Relaxed structures: Ti4PdPt3Ge4

In Ti4PdPt3Ge4, every Ge atom was replaced by Si or Sn. Each began in the structure of Ti4PdPt3Ge4, and the atoms and the lattice relaxed within its symmetry.

Ti4PdPt3Ge4 (P-43m), relaxed in LDA (SIESTA):
{"group": "P-43m", "cell": {"a": 5.88}, "sites": [["Ge", "4e", 0.2516, 0.2516, 0.7484], ["Pd", "1b", 0.5, 0.5, 0.5], ["Pt", "3d", 0, 0, 0.5], ["Ti", "4e", 0.2503, 0.2503, 0.2503]]}

Ti4PdPt3Si4 (P-43m), relaxed in LDA (SIESTA):
{"group": "P-43m", "cell": {"a": 5.802}, "sites": [["Pd", "1b", 0.5, 0.5, 0.5], ["Pt", "3d", 0, 0, 0.5], ["Si", "4e", 0.2496, 0.2496, 0.7504], ["Ti", "4e", 0.2517, 0.2517, 0.2517]]}

Ti4PdPt3Sn4 (P-43m), relaxed in LDA (SIESTA):
{"group": "P-43m", "cell": {"a": 6.113}, "sites": [["Pd", "1b", 0.5, 0.5, 0.5], ["Pt", "3d", 0, 0, 0.5], ["Sn", "4e", 0.2528, 0.2528, 0.7472], ["Ti", "4e", 0.248, 0.248, 0.248]]}

Ti4PdPt3Sn4 (P-43m), held on the lattice of Ti4PdPt3Ge4, relaxed in PBEsol (VASP):
{"group": "P-43m", "cell": {"a": 5.91}, "sites": [["Pd", "1b", 0.5, 0.5, 0.5], ["Pt", "3d", 0, 0, 0.5], ["Sn", "4e", 0.2527, 0.2527, 0.7473], ["Ti", "4e", 0.2492, 0.2492, 0.2492]]}

Ti4PdPt3Sn4 (P-43m), held on the lattice of Ti4PdPt3Ge4, relaxed in LDA (SIESTA):
{"group": "P-43m", "cell": {"a": 5.88}, "sites": [["Pd", "1b", 0.5, 0.5, 0.5], ["Pt", "3d", 0, 0, 0.5], ["Sn", "4e", 0.253, 0.253, 0.747], ["Ti", "4e", 0.2491, 0.2491, 0.2491]]}
